Computed properties of Tl2HfCl4IBr (Cm)

This crystal was built from Cs2HfCl4Br2 (C2/m) by replacing Cs by Tl, then replacing 50% of the Br by I in an ordered pattern.

Method
Structure relaxed by PBEsol in the program GPAW. Also run on that structure: the hybrid HSE06 (VASP). Relaxed separately: the machine-learned potential PET-OMat-S.

Computing times, on virtual CPUs of a shared Intel Xeon server
Method | k-points | One run
PBEsol (GPAW) | 4×4×4 | 3 min on 2 CPUs
r2SCAN (VASP) | 4×4×4 | not given
HSE06 (VASP) | 2×2×2 | not given
DD-RSH-CAM (VASP) | 2×2×2 | not given
PET-OMat-S | n/a | under 1 s on 1 CPU
One run is the wall time to compute the 9-atom cell from scratch, at fixed geometry with those k-points, plus any analysis of its bands, orbitals and charges, which differs between methods. One run of DD-RSH-CAM (VASP) leaves out the run for its permittivity.

Spin-orbit coupling is left out of the properties listed below, though the crystal holds I and Tl. The formation energy's elemental references include the Br2 molecule and the I2 molecule.

Structure
{"space_group": "Cm (No. 8)", "abc_angstrom": [12.977, 7.003, 7.139], "angles": [90, 123.22, 90], "sites": [["Cl", "4b", 0.4681, 0.2557, 0.2087], ["Cl", "4b", 0.0334, 0.244, 0.7998], ["I", "2a", 0.7469, 0, 0.6753], ["Br", "2a", 0.2425, 0, 0.3134], ["Tl", "2a", 0.7509, 0, 0.1928], ["Tl", "2a", 0.2498, 0, 0.7888], ["Hf", "2a", 0.0071, 0, 0.0126]]}

Stability
At 0 K, PBEsol finds no imaginary vibration at the zone centre, though PET-OMat-S finds a vibration that is very soft or unstable.

Properties
Property | PBEsol | HSE06 | PET-OMat-S
Band gap (eV) | 2.82 | 3.85 | n/a
Formation energy (eV/atom) | −1.414 | n/a | −1.548
Volume per atom (Å³) | 30.15 | n/a | 35.16
Bulk modulus (GPa) | 13 | n/a | 5

In PBEsol the gap is indirect; the valence edge is mainly I p; the conduction edge is mainly Hf d. rMS-RPBEl in the program VASP has no result, as it relaxes the crystal to another structure.